Relaxed structures: RhPt3

The crystal structure of RhPt3 was changed from Pm-3m to P4/mmm or Pmmm. The composition was held, and the atoms and the lattice relaxed within each structure's symmetry.

RhPt3 (Pm-3m), relaxed in AM05 (Quantum ESPRESSO):
{"group": "Pm-3m", "cell": {"a": 3.876}, "sites": [["Pt", "3c", 0, 0.5, 0.5], ["Rh", "1a", 0, 0, 0]]}

RhPt3 (Pm-3m), relaxed in SCAN+rVV10 (VASP):
{"group": "Pm-3m", "cell": {"a": 3.861}, "sites": [["Pt", "3c", 0, 0.5, 0.5], ["Rh", "1a", 0, 0, 0]]}

RhPt3 (Pm-3m), relaxed in r2SCAN+D3(BJ)-ATM (our DFT code):
{"group": "Pm-3m", "cell": {"a": 3.898}, "sites": [["Pt", "3c", 0, 0.5, 0.5], ["Rh", "1a", 0, 0, 0]]}

RhPt3 (P4/mmm), relaxed in AM05 (Quantum ESPRESSO):
{"group": "P4/mmm", "cell": {"a": 2.737, "c": 7.775}, "sites": [["Pt", "1b", 0, 0, 0.5], ["Pt", "2h", 0.5, 0.5, 0.2429], ["Rh", "1a", 0, 0, 0]]}

RhPt3 (P4/mmm), relaxed in SCAN+rVV10 (VASP):
{"group": "P4/mmm", "cell": {"a": 2.724, "c": 7.767}, "sites": [["Pt", "1b", 0, 0, 0.5], ["Pt", "2h", 0.5, 0.5, 0.2426], ["Rh", "1a", 0, 0, 0]]}

RhPt3 (P4/mmm), relaxed in r2SCAN+D3(BJ)-ATM (our DFT code):
{"group": "P4/mmm", "cell": {"a": 2.753, "c": 7.82}, "sites": [["Pt", "1b", 0, 0, 0.5], ["Pt", "2h", 0.5, 0.5, 0.2421], ["Rh", "1a", 0, 0, 0]]}

RhPt3 (Pmmm), relaxed in AM05 (Quantum ESPRESSO):
{"group": "Pmmm", "cell": {"a": 2.742, "b": 3.872, "c": 5.486}, "sites": [["Pt", "1c", 0, 0, 0.5], ["Pt", "2t", 0.5, 0.5, 0.2455], ["Rh", "1a", 0, 0, 0]]}

RhPt3 (Pmmm), relaxed in SCAN+rVV10 (VASP):
{"group": "Pmmm", "cell": {"a": 2.729, "b": 3.865, "c": 5.461}, "sites": [["Pt", "1c", 0, 0, 0.5], ["Pt", "2t", 0.5, 0.5, 0.2455], ["Rh", "1a", 0, 0, 0]]}

RhPt3 (Pmmm), relaxed in r2SCAN+D3(BJ)-ATM (our DFT code):
{"group": "Pmmm", "cell": {"a": 2.76, "b": 3.889, "c": 5.521}, "sites": [["Pt", "1c", 0, 0, 0.5], ["Pt", "2t", 0.5, 0.5, 0.2452], ["Rh", "1a", 0, 0, 0]]}
